Relaxed structures: ThGaSi

One point defect at a time was put into ThGaSi: Si vacancy; Si-on-Ga antisite; Th vacancy (next to 4 Ga and 8 Si). The perfect cell has 30 atoms. Its lattice was held, and the atoms relaxed.

ThGaSi (I-4m2), relaxed in PBEsol:
{"group": "I-4m2", "cell": {"a": 4.155, "c": 14.455}, "sites": [["Ga", "4f", 0, 0.5, 0.6657], ["Si", "4e", 0, 0, 0.0818], ["Th", "2b", 0, 0, 0.5], ["Th", "2c", 0, 0.5, 0.25]]}

A neutral Si-on-Ga antisite in ThGaSi (I-4m2), 30-atom cell, relaxed in r2SCAN:
30
Lattice="-8.4592 4.2296 0 -4.2296 -8.4592 0 -6.3444 -2.1148 7.1731" pbc="T T T"
Th -6.346 -6.338 0
Th -6.343 2.109 0
Si -12.689 -4.23 1.185
Si -8.463 -4.229 1.178
Si -4.247 -4.23 1.18
Si -8.441 0 1.18
Si -4.226 -0.001 1.178
Ga -8.459 -6.344 2.373
Ga -12.68 -2.116 2.371
Ga -8.456 -2.107 2.368
Ga -4.233 -2.122 2.368
Ga -8.468 2.116 2.371
Th -10.544 -4.263 3.598
Th -6.369 -4.269 3.611
Th -14.833 -4.196 3.598
Th -10.574 0 3.585
Th -6.32 0.039 3.611
Ga -12.7 -6.338 4.813
Si -8.459 -6.344 4.806
Ga -12.678 -2.121 4.813
Ga -8.451 -2.113 4.804
Ga -12.697 2.113 4.804
Si -14.814 -6.34 5.993
Si -10.553 -6.342 5.971
Si -14.825 -2.117 5.971
Si -10.564 -2.119 5.993
Si -6.344 -2.115 6.008
Th -8.461 -4.279 7.142
Th -16.917 -4.181 7.142
Th -12.689 -4.23 7.17

A neutral Si-on-Ga antisite in ThGaSi (I-4m2), 30-atom cell, relaxed in PBEsol:
30
Lattice="-8.3092 4.1546 0 -4.1546 -8.3092 0 -6.2319 -2.0773 7.2275" pbc="T T T"
Th -6.232 -6.226 0
Th -6.232 2.072 0
Si -12.464 -4.155 1.185
Si -8.314 -4.152 1.177
Si -4.172 -4.156 1.18
Si -8.292 0.002 1.18
Si -4.15 -0.003 1.177
Ga -8.309 -6.232 2.398
Ga -12.453 -2.08 2.402
Ga -8.305 -2.071 2.397
Ga -4.158 -2.084 2.397
Ga -8.32 2.08 2.402
Th -10.357 -4.182 3.629
Th -6.256 -4.189 3.638
Th -14.57 -4.127 3.629
Th -10.386 0 3.612
Th -6.207 0.035 3.638
Ga -12.474 -6.225 4.841
Si -8.309 -6.232 4.831
Ga -12.454 -2.084 4.841
Ga -8.3 -2.069 4.831
Ga -12.473 2.069 4.831
Si -14.552 -6.229 6.043
Si -10.366 -6.229 6.023
Si -14.561 -2.08 6.023
Si -10.375 -2.08 6.043
Si -6.232 -2.077 6.058
Th -12.464 -4.155 7.222
Th -8.309 -4.193 7.2
Th -16.618 -4.116 7.2

A neutral Th vacancy (next to 4 Ga and 8 Si) in ThGaSi (I-4m2), 30-atom cell, relaxed in r2SCAN:
{"group": "I-4", "cell": {"a": 9.458, "c": 14.346}, "sites": [["Ga", "4e", 0, 0, 0.085], ["Ga", "8g", 0.0931, 0.315, 0.4109], ["Ga", "8g", 0.0975, 0.2975, 0.5825], ["Si", "4f", 0, 0.5, 0.6672], ["Si", "8g", 0.0963, 0.7996, 0.1682], ["Si", "8g", 0.1006, 0.7992, 0.3322], ["Th", "2b", 0, 0, 0.5], ["Th", "8g", 0.1011, 0.7967, 0.7501], ["Th", "8g", 0.1013, 0.2987, 0.9999]]}

A neutral Th vacancy (next to 4 Ga and 8 Si) in ThGaSi (I-4m2), 30-atom cell, relaxed in PBEsol:
{"group": "I-4", "cell": {"a": 9.29, "c": 14.455}, "sites": [["Ga", "4f", 0, 0.5, 0.6654], ["Ga", "8g", 0.0915, 0.8178, 0.161], ["Ga", "8g", 0.0976, 0.7985, 0.3312], ["Si", "4e", 0, 0, 0.4176], ["Si", "8g", 0.0954, 0.2992, 0.9192], ["Si", "8g", 0.1016, 0.2993, 0.0823], ["Th", "2c", 0, 0.5, 0.25], ["Th", "8g", 0.1004, 0.2972, 0.4997], ["Th", "8g", 0.1023, 0.7971, 0.7485]]}
